In2MgPb (P63/mmc)

This crystal was derived from Na2MgPb (P63/mmc) by replacing Na by In.

We optimised the atoms and lattice with plane-wave PBEsol in GPAW, keeping the symmetry. For comparison we relaxed it with the machine-learned potential MACE-MPA-0 and TPSS (VASP).

Computing times, on virtual CPUs of a shared server
Method | k-points | One run
PBEsol (GPAW) | 8×8×4 | 2.8 min on 2 CPUs
TPSS (VASP) | 8×8×4 | not given
MACE-MPA-0 | n/a | under 1 s on 1 CPU
One run is the wall time to compute the 8-atom cell from scratch, at fixed geometry with those k-points, plus any analysis of its bands, orbitals and charges, which differs between methods.

A machine-learned potential finds that this structure, once disturbed, distorts and gains at least 68 meV per atom. The density of states is a broadened average over interpolated bands, and can be 20% or more from the value at the Fermi level itself. A review of the runs doubts the density of states, as the k-mesh, or the interpolation on it, may be too coarse.

The crystal is hexagonal (P63/mmc). Its primitive cell in JSON:
{"lattice_angstrom": [[5.1187, 0.0, 0.0], [-2.5594, 4.433, 0.0], [0.0, 0.0, 9.7874]], "species": ["In", "In", "In", "In", "Mg", "Mg", "Pb", "Pb"], "fractional": [[0.6667, 0.3333, 0.423], [0.3333, 0.6667, 0.577], [0.3333, 0.6667, 0.923], [0.6667, 0.3333, 0.077], [0.0, 0.0, 0.75], [0.0, 0.0, 0.25], [0.6667, 0.3333, 0.75], [0.3333, 0.6667, 0.25]]}

Property | Method and value
Formation energy (eV/atom) | PBEsol gives 0.066, MACE-MPA-0 gives 0.073, TPSS gives 0.088
Volume per atom (Å³) | PBEsol gives 27.76, MACE-MPA-0 gives 29.54, TPSS gives 28.77
Density of states at E_F (states/eV per atom) | PBEsol gives 0.41, TPSS gives 0.40

It has no band gap in PBEsol. With 11×11×5 k-points in place of 8×8×4, PBEsol gives a density of states at E_F of 0.45 states/eV per atom.

At 0 K, MACE-MPA-0 finds it unstable, with imaginary vibration at the zone centre (down to 60i cm⁻¹). In PBEsol it is unstable against its elements.